Relaxed structures: SrPb4Se4S

In SrPb4Se4S, every Pb atom was replaced by Ge, Sn or Ba. Each began in the structure of SrPb4Se4S, and the atoms and the lattice relaxed within its symmetry.

SrGe4Se4S (Immm), unstable to distortion according to a learned potential, relaxed in PBEsol (GPAW):
{"group": "Immm", "cell": {"a": 4.0, "b": 5.654, "c": 20.126}, "sites": [["Ge", "4i", 0, 0, 0.2049], ["Ge", "4i", 0, 0, 0.4009], ["S", "2d", 0, 0.5, 0], ["Se", "4j", 0, 0.5, 0.1962], ["Se", "4j", 0, 0.5, 0.3887], ["Sr", "2a", 0, 0, 0]]}

SrGe4Se4S (Immm), unstable to distortion according to a learned potential, relaxed in r2SCAN (VASP):
{"group": "Immm", "cell": {"a": 4.047, "b": 5.719, "c": 20.389}, "sites": [["Ge", "4i", 0, 0, 0.2035], ["Ge", "4i", 0, 0, 0.3993], ["S", "2d", 0, 0.5, 0], ["Se", "4j", 0, 0.5, 0.196], ["Se", "4j", 0, 0.5, 0.3886], ["Sr", "2a", 0, 0, 0]]}

SrSn4Se4S (Immm), relaxed in PBEsol (GPAW):
{"group": "Immm", "cell": {"a": 4.225, "b": 5.951, "c": 21.123}, "sites": [["S", "2d", 0, 0.5, 0], ["Se", "4j", 0, 0.5, 0.1965], ["Se", "4j", 0, 0.5, 0.3961], ["Sn", "4i", 0, 0, 0.2034], ["Sn", "4i", 0, 0, 0.4034], ["Sr", "2a", 0, 0, 0]]}

SrSn4Se4S (Immm), relaxed in r2SCAN (VASP):
{"group": "Immm", "cell": {"a": 4.28, "b": 6.026, "c": 21.388}, "sites": [["S", "2d", 0, 0.5, 0], ["Se", "4j", 0, 0.5, 0.1968], ["Se", "4j", 0, 0.5, 0.3965], ["Sn", "4i", 0, 0, 0.2029], ["Sn", "4i", 0, 0, 0.4029], ["Sr", "2a", 0, 0, 0]]}

SrBa4Se4S (Immm), relaxed in PBEsol (GPAW):
{"group": "Immm", "cell": {"a": 4.548, "b": 6.487, "c": 22.849}, "sites": [["Ba", "4i", 0, 0, 0.1983], ["Ba", "4i", 0, 0, 0.4049], ["S", "2d", 0, 0.5, 0], ["Se", "4j", 0, 0.5, 0.1994], ["Se", "4j", 0, 0.5, 0.406], ["Sr", "2a", 0, 0, 0]]}

SrBa4Se4S (Immm), relaxed in r2SCAN (VASP):
{"group": "Immm", "cell": {"a": 4.6, "b": 6.56, "c": 23.115}, "sites": [["Ba", "4i", 0, 0, 0.1984], ["Ba", "4i", 0, 0, 0.4049], ["S", "2d", 0, 0.5, 0], ["Se", "4j", 0, 0.5, 0.1993], ["Se", "4j", 0, 0.5, 0.406], ["Sr", "2a", 0, 0, 0]]}

SrBa4Se4S (Immm), held on the lattice of SrPb4Se4S, relaxed in HSE06 (VASP):
{"group": "Immm", "cell": {"a": 4.351, "b": 6.138, "c": 21.768}, "sites": [["Ba", "4i", 0, 0, 0.1978], ["Ba", "4i", 0, 0, 0.4044], ["S", "2d", 0, 0.5, 0], ["Se", "4j", 0, 0.5, 0.1996], ["Se", "4j", 0, 0.5, 0.406], ["Sr", "2a", 0, 0, 0]]}

SrBa4Se4S (Immm), held on the lattice of SrPb4Se4S, relaxed in PBEsol (GPAW):
{"group": "Immm", "cell": {"a": 4.303, "b": 6.072, "c": 21.514}, "sites": [["Ba", "4i", 0, 0, 0.1974], ["Ba", "4i", 0, 0, 0.4042], ["S", "2d", 0, 0.5, 0], ["Se", "4j", 0, 0.5, 0.2], ["Se", "4j", 0, 0.5, 0.4064], ["Sr", "2a", 0, 0, 0]]}

SrBa4Se4S (Immm), held on the lattice of SrPb4Se4S, relaxed in r2SCAN (VASP):
{"group": "Immm", "cell": {"a": 4.36, "b": 6.151, "c": 21.792}, "sites": [["Ba", "4i", 0, 0, 0.1976], ["Ba", "4i", 0, 0, 0.4043], ["S", "2d", 0, 0.5, 0], ["Se", "4j", 0, 0.5, 0.1998], ["Se", "4j", 0, 0.5, 0.4063], ["Sr", "2a", 0, 0, 0]]}
